Relaxed structures: Mg2C3

The amount of Re in Mg2C3 was varied, by putting it in place of one Mg atom in cells of 60, 40 and 20 atoms. In each cell the atoms and the lattice relaxed.

Mg2C3 (Pnnm), relaxed in HISS:
{"group": "Pnnm", "cell": {"a": 5.252, "b": 6.376, "c": 3.714}, "sites": [["C", "2a", 0, 0, 0], ["C", "4g", 0.2055, 0.8837, 0], ["Mg", "4g", 0.1061, 0.7095, 0.5]]}

Re substituting for Mg in Mg2C3 (Pnnm), 4.17% Re, spin-polarized, relaxed in r2SCAN:
60
Lattice="-5.2578 6.4314 3.6949 -5.2514 -6.4219 3.687 5.2574 0.0019 7.3858" pbc="T T T"
C -5.083 -6.098 3.679
Mg -2.052 -1.28 3.673
C -4.155 -0.743 3.68
C 1.092 -0.749 3.688
C 0.01 0.016 3.68
C -1.069 0.779 3.663
Mg -3.189 1.367 3.681
Mg -5.814 -4.568 5.423
C -3.634 -4.012 5.409
C -2.561 -3.202 5.501
C -6.775 -2.475 5.525
C -1.528 -2.414 5.531
Mg -4.69 -1.862 5.529
Mg 0.593 -1.863 5.541
Mg -0.572 1.875 5.535
C -3.737 2.46 5.548
C -6.755 3.992 5.536
Mg -4.632 4.591 5.502
Mg -5.831 1.832 5.552
C -7.805 3.225 5.56
C -2.642 3.206 5.556
C -1.553 3.956 5.557
Mg -3.183 -5.095 7.37
Mg -7.307 -1.355 7.373
Mg -2.098 -1.307 7.417
Mg 3.178 -1.308 7.358
C 1.047 -0.779 7.394
C -9.339 -0.68 7.371
C -4.212 -0.741 7.38
C -5.325 0.015 7.389
C -0.027 -0.012 7.387
C 4.078 0.655 7.387
C -6.422 0.76 7.397
C -1.11 0.754 7.379
Re -8.584 1.272 7.374
Mg -3.221 1.336 7.399
Mg 2.07 1.325 7.377
Mg -2.051 5.091 7.401
C -3.722 -3.957 9.193
C -2.632 -3.209 9.21
C -1.539 -2.465 9.226
Mg -4.696 -1.863 9.23
Mg 0.553 -1.884 9.237
Mg -5.84 1.841 9.244
Mg -0.563 1.871 9.219
C 1.537 2.476 9.224
C -1.541 3.946 9.244
Mg -0.568 -4.571 9.33
C 1.62 -3.999 9.345
C -3.738 2.464 9.263
C -2.637 3.206 9.255
Mg 0.577 4.566 9.27
Mg -2.068 -1.352 11.078
C -4.173 -0.752 11.087
C -5.255 0.009 11.094
C 0.007 0.001 11.071
C -1.088 0.743 11.076
C -6.336 0.771 11.11
Mg -3.197 1.321 11.099
C -2.618 -3.207 12.912

Re substituting for Mg in Mg2C3 (Pnnm), 4.17% Re, spin-polarized, relaxed in PBEsol:
60
Lattice="-5.2553 6.431 3.6833 -5.2492 -6.419 3.6708 5.2563 0.0047 7.3598" pbc="T T T"
C -5.061 -6.095 3.662
Mg -2.048 -1.277 3.659
C 1.096 -0.751 3.672
C -4.15 -0.742 3.663
C 0.011 0.018 3.667
C -1.072 0.786 3.65
Mg -3.19 1.364 3.671
Mg -5.808 -4.559 5.408
C -3.633 -4.017 5.367
C -2.561 -3.199 5.474
C -6.764 -2.473 5.499
C -1.525 -2.404 5.517
Mg -4.684 -1.855 5.508
Mg 0.593 -1.86 5.522
Mg -5.837 1.834 5.537
Mg -0.571 1.876 5.517
C -3.744 2.456 5.532
C -7.803 3.226 5.548
C -2.644 3.202 5.542
C -6.747 3.998 5.517
C -1.548 3.951 5.543
Mg -4.63 4.589 5.48
Mg -3.184 -5.093 7.331
Mg -7.298 -1.372 7.346
Mg 3.184 -1.306 7.332
C -9.313 -0.672 7.342
Re -8.551 1.28 7.342
Mg 2.075 1.326 7.348
Mg -2.108 -1.297 7.39
C 1.061 -0.771 7.366
C -4.223 -0.729 7.355
C -5.35 0.02 7.365
C -0.023 -0.007 7.36
C 4.099 0.663 7.361
C -6.464 0.754 7.37
C -1.113 0.755 7.355
Mg -3.223 1.335 7.377
Mg -2.049 5.093 7.377
C -3.72 -3.958 9.152
C -2.628 -3.204 9.172
C -1.532 -2.455 9.19
Mg -4.694 -1.86 9.198
Mg 0.558 -1.878 9.201
Mg -5.844 1.845 9.206
Mg -0.563 1.874 9.186
C -3.744 2.465 9.234
C 1.536 2.472 9.189
C -2.637 3.206 9.225
C -1.535 3.948 9.213
Mg 0.582 4.564 9.243
Mg -0.567 -4.559 9.281
C 1.616 -4 9.324
Mg -2.065 -1.343 11.036
C -4.167 -0.752 11.049
C 0.006 0.007 11.032
C -1.093 0.752 11.039
C -5.253 0.012 11.052
C -6.339 0.778 11.067
Mg -3.198 1.323 11.066
C -2.613 -3.204 12.859

Re substituting for Mg in Mg2C3 (Pnnm), 4.17% Re, spin-polarized, relaxed in r2SCAN+D3(BJ):
60
Lattice="-5.2433 6.3998 3.6715 -5.2384 -6.3915 3.6637 5.2438 0.0024 7.3393" pbc="T T T"
Mg -2.045 -1.275 3.649
C -1.07 0.775 3.639
C -5.075 -6.075 3.658
C -4.139 -0.739 3.656
C 1.095 -0.744 3.664
C 0.011 0.016 3.656
Mg -3.181 1.359 3.657
Mg -5.801 -4.545 5.391
C -3.632 -3.988 5.379
C -2.555 -3.185 5.469
C -6.754 -2.465 5.491
C -1.518 -2.404 5.496
Mg -4.677 -1.853 5.495
Mg 0.593 -1.854 5.504
Mg -5.815 1.823 5.516
Mg -0.572 1.866 5.5
C -3.73 2.448 5.513
C -7.784 3.211 5.522
C -2.634 3.189 5.521
C -1.543 3.935 5.523
C -6.73 3.971 5.5
Mg -4.618 4.565 5.468
Mg -3.177 -5.069 7.323
Mg -7.286 -1.352 7.328
Mg 3.171 -1.306 7.313
C 1.05 -0.775 7.347
C -9.312 -0.682 7.326
C -4.197 -0.736 7.334
C -5.312 0.014 7.343
C -0.026 -0.012 7.34
C -1.111 0.749 7.332
C 4.064 0.653 7.341
Re -8.562 1.268 7.325
Mg 2.061 1.318 7.33
Mg -2.092 -1.301 7.369
C -6.41 0.754 7.351
Mg -3.213 1.329 7.353
Mg -2.043 5.067 7.355
C -3.717 -3.937 9.136
C -2.626 -3.194 9.153
C -1.531 -2.454 9.168
Mg -4.683 -1.854 9.172
Mg 0.552 -1.875 9.179
Mg -5.824 1.833 9.186
Mg -0.562 1.861 9.16
C -3.731 2.454 9.205
C 1.529 2.464 9.165
C -2.628 3.19 9.197
C -1.531 3.925 9.186
Mg 0.577 4.543 9.212
Mg -0.569 -4.547 9.268
C 1.608 -3.973 9.281
Mg -2.062 -1.346 11.008
C -4.158 -0.748 11.018
C -5.241 0.009 11.024
C 0.007 0.001 11.001
C -1.09 0.738 11.006
C -6.324 0.767 11.04
Mg -3.189 1.315 11.029
C -2.611 -3.193 12.83

Re substituting for Mg in Mg2C3 (Pnnm), 4.17% Re, spin-polarized, relaxed in HISS:
60
Lattice="-5.253 6.4005 3.6919 -5.2465 -6.3919 3.6858 5.2517 0.0008 7.3804" pbc="T T T"
C -5.084 -6.054 3.679
Mg -2.068 -1.278 3.67
C -4.161 -0.735 3.678
C 1.081 -0.739 3.686
C 0.006 0.013 3.676
C -1.065 0.763 3.66
Mg -3.176 1.366 3.676
Mg -5.802 -4.55 5.413
C -3.62 -3.991 5.406
C -2.554 -3.188 5.493
C -6.78 -2.467 5.524
C -1.533 -2.414 5.525
Mg -4.697 -1.858 5.527
Mg 0.584 -1.851 5.535
Mg -5.806 1.818 5.544
Mg -0.562 1.861 5.53
C -3.724 2.461 5.54
C -2.638 3.194 5.548
C -6.756 3.962 5.533
Mg -4.637 4.584 5.492
C -7.791 3.209 5.563
C -1.558 3.932 5.551
Mg 3.158 -1.303 7.35
Mg -3.171 -5.068 7.365
Mg -7.307 -1.351 7.368
Mg -2.105 -1.306 7.416
C 1.028 -0.777 7.391
C -9.332 -0.652 7.368
C -4.207 -0.739 7.374
C -5.302 0.013 7.383
C -0.032 -0.015 7.381
C 4.069 0.635 7.382
C -6.381 0.749 7.391
C -1.104 0.743 7.372
Re -8.582 1.258 7.371
Mg -3.204 1.336 7.391
Mg 2.082 1.321 7.375
Mg -2.062 5.061 7.395
C -3.714 -3.935 9.188
C -2.634 -3.198 9.205
C -1.551 -2.461 9.222
Mg -4.701 -1.853 9.225
Mg 0.536 -1.88 9.232
Mg -5.816 1.822 9.241
Mg -0.551 1.859 9.21
C 1.539 2.475 9.22
C -2.634 3.188 9.248
C -1.55 3.919 9.237
Mg -0.561 -4.555 9.332
C 1.63 -3.979 9.344
C -3.726 2.458 9.257
Mg 0.56 4.557 9.268
Mg -2.08 -1.352 11.072
C -4.179 -0.742 11.079
C -5.252 0.008 11.089
C 0.005 -0.001 11.063
C -1.079 0.732 11.067
C -6.324 0.759 11.103
Mg -3.184 1.318 11.094
C -2.619 -3.191 12.906

Re substituting for Mg in Mg2C3 (Pnnm), 4.17% Re, spin-polarized, relaxed in HSE06:
60
Lattice="-5.2634 6.4274 3.6967 -5.2547 -6.4167 3.69 5.2614 0.0002 7.39" pbc="T T T"
C -5.083 -6.08 3.684
Mg -2.065 -1.278 3.675
C -4.165 -0.741 3.682
C 1.086 -0.748 3.691
C 0.007 0.014 3.681
C -1.068 0.774 3.664
Mg -3.186 1.367 3.682
Mg -5.814 -4.562 5.422
C -3.63 -4.013 5.409
C -2.56 -3.202 5.5
C -6.786 -2.471 5.53
C -1.534 -2.415 5.533
Mg -4.701 -1.864 5.533
Mg 0.588 -1.863 5.544
Mg -0.567 1.872 5.537
C -6.766 3.987 5.54
Mg -4.642 4.595 5.501
Mg -5.826 1.829 5.554
C -3.737 2.463 5.55
C -7.808 3.222 5.569
C -2.645 3.205 5.558
C -1.559 3.951 5.559
Mg -3.18 -5.093 7.373
Mg -7.317 -1.355 7.378
Mg -2.108 -1.305 7.424
Mg 3.171 -1.305 7.36
C 1.038 -0.781 7.4
C -9.344 -0.66 7.377
C -4.218 -0.742 7.384
C -5.323 0.014 7.393
C -0.03 -0.013 7.391
C 4.084 0.646 7.391
C -6.413 0.756 7.401
C -1.108 0.751 7.382
Re -8.587 1.27 7.378
Mg -3.217 1.337 7.403
Mg 2.083 1.324 7.382
Mg -2.062 5.086 7.405
C -3.721 -3.955 9.197
C -2.636 -3.209 9.215
C -1.548 -2.464 9.232
Mg -4.705 -1.863 9.236
Mg 0.544 -1.887 9.243
Mg -0.557 1.87 9.222
C 1.54 2.477 9.231
C -1.549 3.94 9.249
Mg -0.564 -4.567 9.341
Mg -5.836 1.835 9.251
C -3.738 2.463 9.27
C -2.64 3.202 9.261
Mg 0.569 4.569 9.279
C 1.629 -4 9.357
Mg -2.078 -1.352 11.085
C -4.183 -0.75 11.093
C -5.261 0.008 11.102
C 0.005 0 11.077
C -1.085 0.741 11.081
C -6.338 0.768 11.118
Mg -3.194 1.318 11.109
C -2.621 -3.203 12.921

Re substituting for Mg in Mg2C3 (Pnnm), 6.25% Re, spin-polarized, relaxed in r2SCAN:
40
Lattice="-5.2578 6.4424 0 -5.251 -6.437 0 5.2544 -0.0027 7.3539" pbc="T T T"
C -5.103 -6.108 0
Mg -7.312 -1.361 0
Mg -2.128 -1.292 0
C -4.258 -0.774 0
C -9.351 -0.681 0
C -5.35 0.004 0
C -1.202 0.657 0
C -6.437 0.767 0
Re -8.6 1.265 0
Mg -3.211 1.318 0
C -3.639 -4.014 1.718
Mg -0.568 1.851 1.729
C -2.548 -3.22 1.807
C -1.504 -2.448 1.834
Mg -4.705 -1.889 1.838
Mg -5.832 1.838 1.838
Mg -4.645 4.596 1.808
C -6.797 -2.489 1.861
C -3.743 2.473 1.86
C -2.644 3.21 1.861
C -1.075 0.755 3.647
Mg -3.182 -5.107 3.671
Mg -2.053 -1.321 3.69
C -4.157 -0.754 3.672
C 1.098 -0.756 3.682
C -5.244 0.002 3.685
C 0.01 -0.001 3.668
C -6.329 0.758 3.707
Mg -3.186 1.333 3.683
Mg -2.056 5.119 3.664
C -2.64 -3.229 5.493
C -1.542 -2.492 5.493
Mg 0.549 -1.891 5.516
Mg -4.642 -1.844 5.546
Mg -0.577 1.835 5.516
C 1.512 2.471 5.494
C -2.552 3.22 5.547
C -1.507 3.991 5.52
Mg -0.565 -4.588 5.625
C -3.642 2.425 5.636

Re substituting for Mg in Mg2C3 (Pnnm), 6.25% Re, spin-polarized, relaxed in PBEsol (doubtful):
40
Lattice="-5.2379 6.4623 0 -5.2317 -6.4573 0 5.2348 -0.0025 7.3174" pbc="T T T"
C -5.058 -6.158 0
Mg -7.28 -1.399 0
Mg -2.116 -1.286 0
C -4.243 -0.755 0
C -9.295 -0.703 0
C -5.362 -0.001 0
C -6.47 0.746 0
C -1.157 0.682 0
Re -8.534 1.26 0
Mg -3.199 1.319 0
C -3.628 -4.033 1.677
Mg -0.565 1.867 1.744
C -2.55 -3.217 1.779
C -1.496 -2.442 1.82
Mg -4.68 -1.887 1.829
Mg -5.827 1.853 1.818
Mg -4.624 4.599 1.798
C -6.764 -2.501 1.86
C -3.733 2.468 1.853
C -2.632 3.213 1.857
Mg -3.178 -5.125 3.637
C -1.077 0.769 3.639
Mg -2.043 5.144 3.649
Mg -2.04 -1.316 3.668
C -4.14 -0.758 3.66
C 1.095 -0.761 3.658
C -5.226 0.006 3.663
C 0.009 0.004 3.654
C -6.312 0.771 3.679
Mg -3.181 1.335 3.681
C -2.629 -3.247 5.461
C -1.529 -2.504 5.457
Mg -4.621 -1.861 5.519
Mg 0.555 -1.889 5.489
Mg -0.592 1.851 5.499
C 1.502 2.465 5.464
C -2.553 3.243 5.538
C -1.499 4.018 5.497
Mg -0.562 -4.592 5.574
C -3.631 2.427 5.641

Re substituting for Mg in Mg2C3 (Pnnm), 6.25% Re, spin-polarized, relaxed in r2SCAN+D3(BJ):
40
Lattice="-5.2427 6.4112 0 -5.2377 -6.4073 0 5.2402 -0.002 7.3065" pbc="T T T"
C -5.092 -6.084 0
Mg -7.291 -1.359 0
Mg -2.123 -1.292 0
C -4.242 -0.771 0
C -9.322 -0.683 0
C -5.337 0.001 0
C -1.201 0.651 0
C -6.425 0.76 0
Re -8.575 1.261 0
Mg -3.205 1.308 0
C -3.636 -3.99 1.712
Mg -0.568 1.844 1.72
C -2.542 -3.202 1.798
C -1.494 -2.438 1.822
Mg -4.692 -1.88 1.829
Mg -5.816 1.829 1.826
C -3.736 2.461 1.846
C -2.636 3.194 1.849
Mg -4.631 4.572 1.796
C -6.775 -2.48 1.85
Mg -3.176 -5.082 3.647
C -4.141 -0.749 3.65
C 0.01 0 3.644
C -1.076 0.752 3.623
Mg -2.048 5.096 3.641
Mg -2.046 -1.314 3.666
C 1.099 -0.751 3.657
C -5.23 0.002 3.663
C -6.316 0.754 3.683
Mg -3.178 1.328 3.659
C -2.633 -3.215 5.458
C -1.534 -2.482 5.456
Mg 0.548 -1.882 5.478
Mg -4.628 -1.837 5.511
Mg -0.576 1.827 5.48
C 1.504 2.459 5.46
C -2.544 3.207 5.508
C -1.496 3.972 5.484
Mg -0.565 -4.565 5.586
C -3.639 2.419 5.594

Re substituting for Mg in Mg2C3 (Pnnm), 6.25% Re, spin-polarized, relaxed in HISS:
40
Lattice="-5.2539 6.4085 0 -5.2479 -6.4038 0 5.2509 -0.0023 7.352" pbc="T T T"
C -5.102 -6.065 0
Mg -7.313 -1.355 0
Mg -2.141 -1.289 0
C -4.263 -0.772 0
C -9.346 -0.656 0
C -5.335 0.005 0
C -1.2 0.635 0
C -6.405 0.758 0
Re -8.599 1.254 0
Mg -3.19 1.315 0
C -3.626 -3.991 1.719
Mg -0.559 1.839 1.723
C -2.543 -3.202 1.805
C -1.511 -2.446 1.837
Mg -4.713 -1.883 1.838
Mg -5.811 1.822 1.842
Mg -4.652 4.586 1.803
C -6.803 -2.481 1.859
C -3.733 2.47 1.86
C -2.643 3.194 1.86
C -1.069 0.742 3.646
Mg -3.172 -5.075 3.669
Mg -2.068 -1.319 3.694
C -4.165 -0.744 3.67
C 1.086 -0.747 3.682
C -5.244 0 3.686
C 0.007 -0.002 3.666
C -6.32 0.744 3.706
Mg -3.175 1.331 3.683
Mg -2.071 5.088 3.658
C -2.64 -3.212 5.492
C -1.552 -2.484 5.493
Mg 0.537 -1.886 5.514
Mg -4.649 -1.821 5.549
Mg -0.56 1.819 5.511
C 1.518 2.468 5.492
C -2.546 3.204 5.547
C -1.514 3.96 5.515
Mg -0.556 -4.567 5.629
C -3.629 2.415 5.633

Re substituting for Mg in Mg2C3 (Pnnm), 6.25% Re, spin-polarized, relaxed in HSE06:
40
Lattice="-5.2639 6.4376 0 -5.2543 -6.4299 0 5.2591 -0.0038 7.3588" pbc="T T T"
C -5.101 -6.09 0
Mg -7.322 -1.359 0
Mg -2.14 -1.289 0
C -4.267 -0.774 0
C -9.356 -0.662 0
C -5.35 0.006 0
C -1.198 0.646 0
C -6.431 0.764 0
Re -8.603 1.265 0
Mg -3.2 1.319 0
C -3.634 -4.013 1.716
Mg -0.563 1.852 1.725
C -2.547 -3.217 1.806
C -1.509 -2.45 1.837
Mg -4.717 -1.89 1.838
Mg -5.829 1.834 1.841
Mg -4.655 4.6 1.806
C -6.809 -2.486 1.862
C -3.744 2.475 1.862
C -2.649 3.208 1.863
C -1.073 0.752 3.648
Mg -3.18 -5.102 3.672
Mg -2.065 -1.319 3.696
C -4.168 -0.751 3.673
C 1.091 -0.755 3.686
C -5.252 0.002 3.689
C 0.007 -0.002 3.67
C -6.333 0.756 3.711
Mg -3.184 1.332 3.687
Mg -2.07 5.115 3.663
C -2.644 -3.226 5.496
C -1.55 -2.49 5.497
Mg 0.543 -1.894 5.52
Mg -0.57 1.83 5.518
C 1.515 2.471 5.497
C -1.514 3.984 5.521
Mg -0.559 -4.582 5.633
Mg -4.651 -1.834 5.553
C -3.639 2.421 5.643
C -2.552 3.217 5.552

Re substituting for Mg in Mg2C3 (Pnnm), 12.5% Re, spin-polarized, relaxed in r2SCAN:
20
Lattice="-5.2013 -0.0007 -3.6383 5.2013 0.0007 -3.6383 -0.0011 -6.507 -3.6383" pbc="T T T"
Mg -0.583 -4.653 -9.151
C -0.111 -6.488 -7.277
C 4.056 -5.821 -7.277
C -1.194 -5.716 -7.277
Re -3.286 -5.245 -7.277
Mg 2.026 -5.21 -7.277
C -3.627 -4.07 -5.573
C -2.552 -3.252 -5.507
C -1.495 -2.491 -5.477
Mg 0.596 -1.888 -5.479
Mg -0.583 -4.653 -5.402
C 2.649 -3.252 -5.408
C 3.706 -2.49 -5.438
C 1.574 -4.069 -5.342
C 0.171 -6.243 -3.638
Mg -2.015 -1.35 -3.638
Mg 3.121 -1.298 -3.638
C 0.985 -0.757 -3.638
C -4.045 -0.743 -3.638
Mg 0.596 -1.888 -1.798

Re substituting for Mg in Mg2C3 (Pnnm), 12.5% Re, spin-polarized, relaxed in PBEsol:
20
Lattice="-5.2136 -0.0066 -3.6095 5.2136 0.0066 -3.6095 -0.0085 -6.4968 -3.6095" pbc="T T T"
Mg -0.586 -4.643 -9.073
C -0.13 -6.474 -7.219
C 4.057 -5.815 -7.219
C -1.232 -5.717 -7.219
Re -3.277 -5.23 -7.219
Mg 2.024 -5.203 -7.219
C -3.645 -4.073 -5.54
C -2.559 -3.258 -5.483
Mg -0.586 -4.643 -5.365
C -1.494 -2.496 -5.436
C 3.72 -2.49 -5.392
Mg 0.59 -1.885 -5.447
C 1.569 -4.066 -5.288
C 2.654 -3.252 -5.346
C 0.171 -6.211 -3.609
Mg -2.018 -1.361 -3.609
Mg 3.113 -1.295 -3.609
C -4.035 -0.718 -3.609
C 0.982 -0.75 -3.609
Mg 0.59 -1.885 -1.772

Re substituting for Mg in Mg2C3 (Pnnm), 12.5% Re, spin-polarized, relaxed in r2SCAN+D3(BJ):
20
Lattice="-5.197 -0.0019 -3.612 5.197 0.0019 -3.612 -0.0026 -6.4696 -3.612" pbc="T T T"
Mg -0.582 -4.627 -9.088
C -0.108 -6.45 -7.224
C 4.042 -5.797 -7.224
C -1.192 -5.683 -7.224
Re -3.285 -5.211 -7.224
Mg 2.022 -5.181 -7.224
C -3.634 -4.038 -5.525
C -2.549 -3.235 -5.462
Mg -0.582 -4.627 -5.36
C 2.648 -3.233 -5.374
C -1.488 -2.482 -5.435
C 3.709 -2.48 -5.401
Mg 0.593 -1.879 -5.443
C 1.563 -4.036 -5.311
C 0.166 -6.201 -3.612
Mg -2.011 -1.342 -3.612
Mg 3.114 -1.297 -3.612
C 0.988 -0.755 -3.612
C -4.036 -0.734 -3.612
Mg 0.593 -1.879 -1.781

Re substituting for Mg in Mg2C3 (Pnnm), 12.5% Re, spin-polarized, relaxed in HISS:
20
Lattice="-5.2636 0.0021 -3.6353 5.2636 -0.0021 -3.6353 0.0024 -6.4165 -3.6353" pbc="T T T"
Mg -0.554 -4.615 -9.184
C -0.081 -6.384 -7.271
C 4.074 -5.824 -7.271
C -1.141 -5.622 -7.271
Re -3.361 -5.155 -7.271
Mg 2.084 -5.155 -7.271
C -3.661 -3.988 -5.555
C -2.563 -3.221 -5.479
C -1.519 -2.482 -5.454
C 3.745 -2.484 -5.451
Mg 0.576 -1.844 -5.483
Mg -0.554 -4.615 -5.357
C 1.602 -3.99 -5.351
C 2.7 -3.223 -5.427
C 0.159 -6.097 -3.635
Mg -2.054 -1.295 -3.635
Mg 3.103 -1.32 -3.635
C 0.985 -0.756 -3.635
C -4.089 -0.669 -3.635
Mg 0.576 -1.844 -1.787
